Relaxed structures: Ni3In2Sb2

Shear strain was applied to Ni3In2Sb2 between [100] and [010]. The strain is the decrease of the right angle between them, in hundredths of a radian. Indices refer to the conventional cell of the ordered crystal (C2/m). Only the atoms relaxed in the strained cells.

Ni3In2Sb2 (C2/m), +1.5% shear strain between [100] and [010], relaxed in PBE (VASP):
{"group": "P-1", "cell": {"a": 4.113, "b": 5.435, "c": 6.411, "alpha": 107.68, "beta": 107.85, "gamma": 90.28}, "sites": [["In", "2i", 0.1759, 0.8157, 0.3481], ["Ni", "1a", 0, 0, 0], ["Ni", "2i", 0.2125, 0.3421, 0.4236], ["Sb", "2i", 0.4228, 0.6818, 0.8517]]}

Ni3In2Sb2 (C2/m), +3% shear strain between [100] and [010], relaxed in PBE (VASP):
{"group": "P-1", "cell": {"a": 4.113, "b": 5.435, "c": 6.382, "alpha": 107.67, "beta": 107.07, "gamma": 90.55}, "sites": [["In", "2i", 0.1779, 0.8157, 0.3482], ["Ni", "1a", 0, 0, 0], ["Ni", "2i", 0.2131, 0.342, 0.4237], ["Sb", "2i", 0.4198, 0.6816, 0.8516]]}

Ni3In2Sb2 (C2/m), +4.5% shear strain between [100] and [010], relaxed in PBE (VASP):
{"group": "P-1", "cell": {"a": 4.114, "b": 5.435, "c": 6.353, "alpha": 107.67, "beta": 106.29, "gamma": 90.83}, "sites": [["In", "2i", 0.1799, 0.8158, 0.3482], ["Ni", "1a", 0, 0, 0], ["Ni", "2i", 0.2137, 0.3419, 0.4239], ["Sb", "2i", 0.4168, 0.6814, 0.8514]]}
